Relaxed structures: FeCo

In FeCo, one Fe atom in 16 was replaced by Al, Mn or Ni. All runs used one cell of 32 atoms, in which the atoms and the lattice relaxed.

Al substituting for Fe in FeCo (Pm-3m), 1 in 16, spin-polarized, relaxed in PBEsol (VASP):
{"group": "Fm-3m", "cell": {"a": 11.205}, "sites": [["Al", "4a", 0, 0, 0], ["Co", "32f", 0.1248, 0.1248, 0.3752], ["Co", "32f", 0.1263, 0.1263, 0.1263], ["Fe", "4b", 0, 0, 0.5], ["Fe", "8c", 0.25, 0.25, 0.25], ["Fe", "24d", 0, 0.25, 0.25], ["Fe", "24e", 0, 0, 0.2497]]}

Mn substituting for Fe in FeCo (Pm-3m), 1 in 16, spin-polarized, relaxed in PBEsol (VASP):
{"group": "Fm-3m", "cell": {"a": 11.204}, "sites": [["Co", "32f", 0.1249, 0.1249, 0.3751], ["Co", "32f", 0.1258, 0.1258, 0.1258], ["Fe", "4b", 0, 0, 0.5], ["Fe", "8c", 0.25, 0.25, 0.25], ["Fe", "24d", 0, 0.25, 0.25], ["Fe", "24e", 0, 0, 0.2499], ["Mn", "4a", 0, 0, 0]]}

Ni substituting for Fe in FeCo (Pm-3m), 1 in 16, spin-polarized, relaxed in PBEsol (VASP):
{"group": "Fm-3m", "cell": {"a": 11.182}, "sites": [["Co", "32f", 0.1243, 0.1243, 0.3757], ["Co", "32f", 0.1271, 0.1271, 0.1271], ["Fe", "4b", 0, 0, 0.5], ["Fe", "8c", 0.25, 0.25, 0.25], ["Fe", "24d", 0, 0.25, 0.25], ["Fe", "24e", 0, 0, 0.2458], ["Ni", "4a", 0, 0, 0]]}
